Relaxed structures: Si

In pure Si, a fraction x of the Si atoms was replaced by Ge. Every composition used one cell of 8 atoms, and the atoms and the lattice relaxed.

Si (P63/mmc), relaxed in r2SCAN (VASP):
{"group": "P6_3/mmc", "cell": {"a": 3.829, "c": 6.337}, "sites": [["Si", "4f", "1/3", "2/3", 0.0631]]}

Si (P63/mmc), relaxed in BLYP (SIESTA):
{"group": "P6_3/mmc", "cell": {"a": 3.927, "c": 6.49}, "sites": [["Si", "4f", "1/3", "2/3", 0.0628]]}

Si7Ge (Cm), relaxed in r2SCAN (VASP):
{"group": "Cm", "cell": {"a": 14.366, "b": 3.847, "c": 6.662, "beta": 117.62}, "sites": [["Ge", "2a", 0.4682, 0, 0.1355], ["Si", "2a", 0.0318, 0.5, 0.8617], ["Si", "2a", 0.0333, 0, 0.3702], ["Si", "2a", 0.2179, 0.5, 0.0512], ["Si", "2a", 0.2192, 0, 0.5523], ["Si", "2a", 0.2793, 0, 0.9463], ["Si", "2a", 0.2817, 0.5, 0.448], ["Si", "2a", 0.4686, 0.5, 0.6349]]}

Si7Ge (Cm), relaxed in BLYP (SIESTA):
{"group": "Cm", "cell": {"a": 14.741, "b": 3.952, "c": 6.844, "beta": 117.66}, "sites": [["Ge", "2a", 0.4684, 0, 0.1355], ["Si", "2a", 0.0318, 0.5, 0.8608], ["Si", "2a", 0.0336, 0, 0.3711], ["Si", "2a", 0.2178, 0.5, 0.0513], ["Si", "2a", 0.2194, 0, 0.5527], ["Si", "2a", 0.2788, 0, 0.9459], ["Si", "2a", 0.2816, 0.5, 0.4479], ["Si", "2a", 0.4687, 0.5, 0.6348]]}

Si3Ge5 (Cm), relaxed in r2SCAN (VASP):
{"group": "Cm", "cell": {"a": 14.649, "b": 3.925, "c": 6.798, "beta": 117.64}, "sites": [["Ge", "2a", 0.029, 0, 0.6961], ["Ge", "2a", 0.0318, 0.5, 0.1979], ["Ge", "2a", 0.2182, 0, 0.8854], ["Ge", "2a", 0.2817, 0, 0.6111], ["Ge", "2a", 0.2836, 0.5, 0.1208], ["Si", "2a", 0.2186, 0.5, 0.3848], ["Si", "2a", 0.4678, 0, 0.8013], ["Si", "2a", 0.4694, 0.5, 0.3025]]}

Si3Ge5 (Cm), relaxed in PBEsol (VASP):
{"group": "Cm", "cell": {"a": 14.629, "b": 3.922, "c": 6.792, "beta": 117.66}, "sites": [["Ge", "2a", 0.2164, 0, 0.8793], ["Ge", "2a", 0.2183, 0.5, 0.3889], ["Ge", "2a", 0.2819, 0.5, 0.1147], ["Ge", "2a", 0.4682, 0, 0.8019], ["Ge", "2a", 0.4712, 0.5, 0.304], ["Si", "2a", 0.0305, 0, 0.6975], ["Si", "2a", 0.0322, 0.5, 0.1985], ["Si", "2a", 0.2813, 0, 0.6152]]}

Si3Ge5 (Cm), relaxed in BLYP (SIESTA):
{"group": "Cm", "cell": {"a": 15.16, "b": 4.067, "c": 7.043, "beta": 117.68}, "sites": [["Ge", "2a", 0.0287, 0, 0.6958], ["Ge", "2a", 0.0316, 0.5, 0.1976], ["Ge", "2a", 0.2184, 0, 0.8859], ["Ge", "2a", 0.2816, 0, 0.6103], ["Ge", "2a", 0.2838, 0.5, 0.1219], ["Si", "2a", 0.2186, 0.5, 0.3847], ["Si", "2a", 0.4677, 0, 0.8008], ["Si", "2a", 0.4696, 0.5, 0.3029]]}

SiGe7 (Cm), relaxed in r2SCAN (VASP):
{"group": "Cm", "cell": {"a": 14.819, "b": 3.971, "c": 6.878, "beta": 117.65}, "sites": [["Ge", "2a", 0.0315, 0.5, 0.8645], ["Ge", "2a", 0.216, 0, 0.5497], ["Ge", "2a", 0.2187, 0.5, 0.0515], ["Ge", "2a", 0.2808, 0.5, 0.4475], ["Ge", "2a", 0.2824, 0, 0.9487], ["Ge", "2a", 0.4687, 0.5, 0.6317], ["Ge", "2a", 0.4705, 0, 0.1412], ["Si", "2a", 0.0313, 0, 0.3652]]}

SiGe7 (Cm), relaxed in BLYP (SIESTA):
{"group": "Cm", "cell": {"a": 15.393, "b": 4.135, "c": 7.16, "beta": 117.72}, "sites": [["Ge", "2a", 0.0312, 0.5, 0.864], ["Ge", "2a", 0.216, 0, 0.5498], ["Ge", "2a", 0.2186, 0.5, 0.0514], ["Ge", "2a", 0.2805, 0.5, 0.4472], ["Ge", "2a", 0.2824, 0, 0.949], ["Ge", "2a", 0.4689, 0.5, 0.6309], ["Ge", "2a", 0.471, 0, 0.1423], ["Si", "2a", 0.0313, 0, 0.3654]]}
